Relaxed structures: AlBN2

In AlBN2, every N atom was replaced by P, As or Sb. Each began in the structure of AlBN2, and the atoms and the lattice relaxed within its symmetry.

AlBSb2 (C2/m), unstable to distortion according to a learned potential, relaxed in rev-vdW-DF2 (VASP):
{"group": "C2/m", "cell": {"a": 11.373, "b": 3.617, "c": 9.479, "beta": 115.01}, "sites": [["Al", "4i", 0.1097, 0, 0.2396], ["B", "4i", 0.189, 0.5, 0.7109], ["Sb", "4i", 0.1012, 0.5, 0.8871], ["Sb", "4i", 0.1364, 0, 0.5509]]}
